Relaxed structures: Mg3NiO4

In Mg3NiO4, one Ni atom in 8 was replaced by Fe, Pd or Bi. All runs used one cell of 64 atoms, in which the atoms and the lattice relaxed.

Mg3NiO4 (Pm-3m), spin-polarized, relaxed in r2SCAN:
{"group": "Pm-3m", "cell": {"a": 4.188}, "sites": [["Mg", "3c", 0, 0.5, 0.5], ["Ni", "1a", 0, 0, 0], ["O", "1b", 0.5, 0.5, 0.5], ["O", "3d", 0, 0, 0.5]]}

Mg3NiO4 (Pm-3m), spin-polarized, relaxed in r2SCAN+rVV10:
{"group": "Pm-3m", "cell": {"a": 4.178}, "sites": [["Mg", "3c", 0, 0.5, 0.5], ["Ni", "1a", 0, 0, 0], ["O", "1b", 0.5, 0.5, 0.5], ["O", "3d", 0, 0, 0.5]]}

Mg3NiO4 (Pm-3m), spin-polarized, relaxed in PBEsol0:
{"group": "Pm-3m", "cell": {"a": 4.156}, "sites": [["Mg", "3c", 0, 0.5, 0.5], ["Ni", "1a", 0, 0, 0], ["O", "1b", 0.5, 0.5, 0.5], ["O", "3d", 0, 0, 0.5]]}

Fe substituting for Ni in Mg3NiO4 (Pm-3m), 1 in 8, spin-polarized, relaxed in r2SCAN (doubtful: the run may have ended in a false, metastable or unconverged electronic or spin state):
{"group": "Pm-3m", "cell": {"a": 8.387}, "sites": [["Fe", "1a", 0, 0, 0], ["Mg", "12i", 0, 0.2511, 0.2511], ["Mg", "12j", 0.2502, 0.2502, 0.5], ["Ni", "1b", 0.5, 0.5, 0.5], ["Ni", "3c", 0, 0.5, 0.5], ["Ni", "3d", 0, 0, 0.5], ["O", "6e", 0, 0, 0.2512], ["O", "6f", 0.2501, 0.5, 0.5], ["O", "8g", 0.2499, 0.2499, 0.2499], ["O", "12h", 0, 0.2504, 0.5]]}

Fe substituting for Ni in Mg3NiO4 (Pm-3m), 1 in 8, spin-polarized, relaxed in PBEsol (doubtful: the run may have ended in a false, metastable or unconverged electronic or spin state):
{"group": "Pm-3m", "cell": {"a": 8.375}, "sites": [["Fe", "1a", 0, 0, 0], ["Mg", "12i", 0, 0.2516, 0.2516], ["Mg", "12j", 0.2503, 0.2503, 0.5], ["Ni", "1b", 0.5, 0.5, 0.5], ["Ni", "3c", 0, 0.5, 0.5], ["Ni", "3d", 0, 0, 0.5], ["O", "6e", 0, 0, 0.2477], ["O", "6f", 0.25, 0.5, 0.5], ["O", "8g", 0.2498, 0.2498, 0.2498], ["O", "12h", 0, 0.2501, 0.5]]}

Fe substituting for Ni in Mg3NiO4 (Pm-3m), 1 in 8, spin-polarized, relaxed in r2SCAN+rVV10 (doubtful: the run may have ended in a false, metastable or unconverged electronic or spin state):
{"group": "Pm-3m", "cell": {"a": 8.367}, "sites": [["Fe", "1a", 0, 0, 0], ["Mg", "12i", 0, 0.2511, 0.2511], ["Mg", "12j", 0.2502, 0.2502, 0.5], ["Ni", "1b", 0.5, 0.5, 0.5], ["Ni", "3c", 0, 0.5, 0.5], ["Ni", "3d", 0, 0, 0.5], ["O", "6e", 0, 0, 0.2512], ["O", "6f", 0.2501, 0.5, 0.5], ["O", "8g", 0.2499, 0.2499, 0.2499], ["O", "12h", 0, 0.2504, 0.5]]}

Pd substituting for Ni in Mg3NiO4 (Pm-3m), 1 in 8, spin-polarized, relaxed in r2SCAN:
{"group": "Pm-3m", "cell": {"a": 8.406}, "sites": [["Mg", "12i", 0, 0.2515, 0.2515], ["Mg", "12j", 0.2501, 0.2501, 0.5], ["Ni", "1b", 0.5, 0.5, 0.5], ["Ni", "3c", 0, 0.5, 0.5], ["Ni", "3d", 0, 0, 0.5], ["O", "6e", 0, 0, 0.2613], ["O", "6f", 0.2503, 0.5, 0.5], ["O", "8g", 0.2497, 0.2497, 0.2497], ["O", "12h", 0, 0.2512, 0.5], ["Pd", "1a", 0, 0, 0]]}

Pd substituting for Ni in Mg3NiO4 (Pm-3m), 1 in 8, spin-polarized, relaxed in PBEsol:
{"group": "Pm-3m", "cell": {"a": 8.391}, "sites": [["Mg", "12i", 0, 0.2514, 0.2514], ["Mg", "12j", 0.2501, 0.2501, 0.5], ["Ni", "1b", 0.5, 0.5, 0.5], ["Ni", "3c", 0, 0.5, 0.5], ["Ni", "3d", 0, 0, 0.5], ["O", "6e", 0, 0, 0.2619], ["O", "6f", 0.2502, 0.5, 0.5], ["O", "8g", 0.2497, 0.2497, 0.2497], ["O", "12h", 0, 0.251, 0.5], ["Pd", "1a", 0, 0, 0]]}

Pd substituting for Ni in Mg3NiO4 (Pm-3m), 1 in 8, spin-polarized, relaxed in r2SCAN+rVV10:
{"group": "Pm-3m", "cell": {"a": 8.386}, "sites": [["Mg", "12i", 0, 0.2515, 0.2515], ["Mg", "12j", 0.25, 0.25, 0.5], ["Ni", "1b", 0.5, 0.5, 0.5], ["Ni", "3c", 0, 0.5, 0.5], ["Ni", "3d", 0, 0, 0.5], ["O", "6e", 0, 0, 0.2613], ["O", "6f", 0.2503, 0.5, 0.5], ["O", "8g", 0.2497, 0.2497, 0.2497], ["O", "12h", 0, 0.2511, 0.5], ["Pd", "1a", 0, 0, 0]]}

Pd substituting for Ni in Mg3NiO4 (Pm-3m), 1 in 8, spin-polarized, relaxed in HSE06:
{"group": "Pm-3m", "cell": {"a": 8.408}, "sites": [["Mg", "12i", 0, 0.2515, 0.2515], ["Mg", "12j", 0.2501, 0.2501, 0.5], ["Ni", "1b", 0.5, 0.5, 0.5], ["Ni", "3c", 0, 0.5, 0.5], ["Ni", "3d", 0, 0, 0.5], ["O", "6e", 0, 0, 0.2601], ["O", "6f", 0.2504, 0.5, 0.5], ["O", "8g", 0.2497, 0.2497, 0.2497], ["O", "12h", 0, 0.2512, 0.5], ["Pd", "1a", 0, 0, 0]]}

Pd substituting for Ni in Mg3NiO4 (Pm-3m), 1 in 8, spin-polarized, relaxed in PBEsol0:
{"group": "Pm-3m", "cell": {"a": 8.341}, "sites": [["Mg", "12i", 0, 0.2515, 0.2515], ["Mg", "12j", 0.2501, 0.2501, 0.5], ["Ni", "1b", 0.5, 0.5, 0.5], ["Ni", "3c", 0, 0.5, 0.5], ["Ni", "3d", 0, 0, 0.5], ["O", "6e", 0, 0, 0.2602], ["O", "6f", 0.2503, 0.5, 0.5], ["O", "8g", 0.2497, 0.2497, 0.2497], ["O", "12h", 0, 0.2511, 0.5], ["Pd", "1a", 0, 0, 0]]}

Bi substituting for Ni in Mg3NiO4 (Pm-3m), 1 in 8, spin-polarized, relaxed in r2SCAN:
{"group": "Pm-3m", "cell": {"a": 8.485}, "sites": [["Bi", "1a", 0, 0, 0], ["Mg", "12i", 0, 0.2589, 0.2589], ["Mg", "12j", 0.2515, 0.2515, 0.5], ["Ni", "1b", 0.5, 0.5, 0.5], ["Ni", "3c", 0, 0.5, 0.5], ["Ni", "3d", 0, 0, 0.5], ["O", "6e", 0, 0, 0.266], ["O", "6f", 0.251, 0.5, 0.5], ["O", "8g", 0.2493, 0.2493, 0.2493], ["O", "12h", 0, 0.254, 0.5]]}

Bi substituting for Ni in Mg3NiO4 (Pm-3m), 1 in 8, spin-polarized, relaxed in PBEsol:
{"group": "Pm-3m", "cell": {"a": 8.47}, "sites": [["Bi", "1a", 0, 0, 0], ["Mg", "12i", 0, 0.2591, 0.2591], ["Mg", "12j", 0.2515, 0.2515, 0.5], ["Ni", "1b", 0.5, 0.5, 0.5], ["Ni", "3c", 0, 0.5, 0.5], ["Ni", "3d", 0, 0, 0.5], ["O", "6e", 0, 0, 0.2673], ["O", "6f", 0.2506, 0.5, 0.5], ["O", "8g", 0.2491, 0.2491, 0.2491], ["O", "12h", 0, 0.2543, 0.5]]}

Bi substituting for Ni in Mg3NiO4 (Pm-3m), 1 in 8, spin-polarized, relaxed in r2SCAN+rVV10:
{"group": "Pm-3m", "cell": {"a": 8.464}, "sites": [["Bi", "1a", 0, 0, 0], ["Mg", "12i", 0, 0.2587, 0.2587], ["Mg", "12j", 0.2514, 0.2514, 0.5], ["Ni", "1b", 0.5, 0.5, 0.5], ["Ni", "3c", 0, 0.5, 0.5], ["Ni", "3d", 0, 0, 0.5], ["O", "6e", 0, 0, 0.2661], ["O", "6f", 0.2509, 0.5, 0.5], ["O", "8g", 0.2492, 0.2492, 0.2492], ["O", "12h", 0, 0.2538, 0.5]]}
